Relaxed structures: La3Cu3Bi4

A uniaxial stress strained La3Cu3Bi4 along [110]. Positive strain is tensile. The atoms and the rest of the lattice relaxed, so that the only stress is the imposed one.

La3Cu3Bi4 (I-43d), relaxed in r2SCAN (VASP):
{"group": "I-43d", "cell": {"a": 10.081}, "sites": [["Bi", "16c", 0.0798, 0.4202, 0.5798], ["Cu", "12a", 0, 0.25, 0.375], ["La", "12b", 0, 0.25, 0.875]]}

La3Cu3Bi4 (I-43d), -1% uniaxial strain along [110], relaxed in r2SCAN (VASP):
{"group": "Fdd2", "cell": {"a": 14.115, "b": 14.29, "c": 10.104}, "sites": [["Bi", "16b", 0.0447, 0.125, 0.1704], ["Bi", "16b", 0.1249, 0.2047, 0.83], ["Cu", "8a", 0, 0, 0.3753], ["Cu", "16b", 0.0627, 0.3126, 0.2502], ["La", "8a", 0, 0, 0.8745], ["La", "16b", 0.0624, 0.1875, 0.4996]]}

La3Cu3Bi4 (I-43d), -1% uniaxial strain along [110], relaxed in PBEsol (GPAW):
{"group": "Fdd2", "cell": {"a": 13.931, "b": 14.103, "c": 9.973}, "sites": [["Bi", "16b", 0.0428, 0.1251, 0.1684], ["Bi", "16b", 0.125, 0.2066, 0.8319], ["Cu", "8a", 0, 0, 0.3751], ["Cu", "16b", 0.0626, 0.3126, 0.2502], ["La", "8a", 0, 0, 0.8746], ["La", "16b", 0.0624, 0.1875, 0.4996]]}

La3Cu3Bi4 (I-43d), +1% uniaxial strain along [110], relaxed in r2SCAN (VASP):
{"group": "Fdd2", "cell": {"a": 14.224, "b": 14.4, "c": 10.059}, "sites": [["Bi", "16b", 0.0451, 0.1249, 0.1704], ["Bi", "16b", 0.125, 0.4543, 0.0799], ["Cu", "8a", 0, 0, 0.3753], ["Cu", "16b", 0.0624, 0.3124, 0.2502], ["La", "8a", 0, 0, 0.8745], ["La", "16b", 0.0625, 0.1875, 0.4996]]}

La3Cu3Bi4 (I-43d), +1% uniaxial strain along [110], relaxed in PBEsol (GPAW):
{"group": "Fdd2", "cell": {"a": 14.041, "b": 14.212, "c": 9.928}, "sites": [["Bi", "16b", 0.0432, 0.125, 0.1684], ["Bi", "16b", 0.1249, 0.4562, 0.0819], ["Cu", "8a", 0, 0, 0.3751], ["Cu", "16b", 0.0624, 0.3124, 0.2502], ["La", "8a", 0, 0, 0.8747], ["La", "16b", 0.0625, 0.1874, 0.4996]]}

La3Cu3Bi4 (I-43d), +2% uniaxial strain along [110], relaxed in r2SCAN (VASP):
{"group": "Fdd2", "cell": {"a": 14.193, "b": 14.543, "c": 10.037}, "sites": [["Bi", "16b", 0.045, 0.1247, 0.1705], ["Bi", "16b", 0.1249, 0.4537, 0.08], ["Cu", "8a", 0, 0, 0.3756], ["Cu", "16b", 0.0624, 0.3124, 0.2505], ["La", "8a", 0, 0, 0.8742], ["La", "16b", 0.0624, 0.1875, 0.4991]]}

La3Cu3Bi4 (I-43d), +2% uniaxial strain along [110], relaxed in PBEsol (GPAW):
{"group": "Fdd2", "cell": {"a": 14.011, "b": 14.353, "c": 9.907}, "sites": [["Bi", "16b", 0.0431, 0.1249, 0.1686], ["Bi", "16b", 0.1249, 0.4558, 0.082], ["Cu", "8a", 0, 0, 0.3751], ["Cu", "16b", 0.0624, 0.3124, 0.2505], ["La", "8a", 0, 0, 0.8744], ["La", "16b", 0.0624, 0.1874, 0.4992]]}

La3Cu3Bi4 (I-43d), +2% uniaxial strain along [110], other dimensions held, relaxed in r2SCAN (VASP):
{"group": "Fdd2", "cell": {"a": 14.258, "b": 14.543, "c": 10.082}, "sites": [["Bi", "16b", 0.0453, 0.1247, 0.1707], ["Bi", "16b", 0.1249, 0.4537, 0.0797], ["Cu", "8a", 0, 0, 0.3755], ["Cu", "16b", 0.0624, 0.3124, 0.2504], ["La", "8a", 0, 0, 0.8743], ["La", "16b", 0.0625, 0.1875, 0.4993]]}

La3Cu3Bi4 (I-43d), +2% uniaxial strain along [110], other dimensions held, relaxed in PBEsol (GPAW):
{"group": "Fdd2", "cell": {"a": 14.071, "b": 14.353, "c": 9.95}, "sites": [["Bi", "16b", 0.0434, 0.1249, 0.1688], ["Bi", "16b", 0.1249, 0.4557, 0.0817], ["Cu", "8a", 0, 0, 0.3752], ["Cu", "16b", 0.0624, 0.3124, 0.2504], ["La", "8a", 0, 0, 0.8744], ["La", "16b", 0.0624, 0.1874, 0.4993]]}
